Crystal record: ZnRuPBi (R3m)

ZnRuPBi was modelled from CdRuPAs (R3m; itself made from InP by substitution) by replacing As by Bi, then replacing Cd by Zn.

How was it computed?
The DFT code relaxed the cell in PBE, with the DFT code's soft PAW datasets, plane waves to 420 eV, Gaussian smearing of 0.1 eV. That geometry also served for r2SCAN. A copy was also relaxed with the machine-learned potential SevenNet-0.

Computing times, on virtual CPUs of a shared Intel Xeon (Granite Rapids) server
Method | k-points | One run
PBE | 13×13×13 | 3.5 min on 1 CPU
r2SCAN | 13×13×13 | 1.7 min on 1 CPU
SevenNet-0 | n/a | under 1 s on 1 CPU
One run is the wall time to compute the 4-atom cell from scratch, at fixed geometry with those k-points, plus any analysis of its bands, orbitals and charges, which differs between methods.

A machine-learned potential finds that this structure, once disturbed, distorts and gains at least 120 meV per atom. The density of states is a broadened average over interpolated bands, and can be 20% or more from the value at the Fermi level itself. The formation energy's elemental references include orthorhombic P. The Fermi velocity is from interpolated bands, which at times puts it 10 to 20% too low.

Where are the atoms?
The crystal is trigonal (R3m). Its primitive cell in POSCAR format:
ZnRuPBi
1.0
-3.6818 0 0
1.8409 -3.1885 0
1.8409 1.0628 6.8573
P Bi Ru Zn
1 1 1 1
Direct
0.6793 0.8396 0.5189
0.7999 0.4 0.1999
0.094 0.547 0.6409
0.9268 0.9634 0.8902

What does the calculation predict?
Formation energy (eV/atom): PBE gives 0.067, SevenNet-0 gives −0.035
Volume per atom (Å³): PBE gives 20.13, SevenNet-0 gives 22.03
Density of states at E_F (states/eV per atom): PBE gives 0.53, r2SCAN gives 0.49
Mean Fermi velocity (10⁵ m/s): PBE gives 5.8, r2SCAN gives 6.3

It has no band gap in PBE, and the states at the Fermi level are mainly Ru d and Bi p.

What is known of its stability?
At 0 K, SevenNet-0 finds it unstable against strain. In PBE it is unstable against its elements.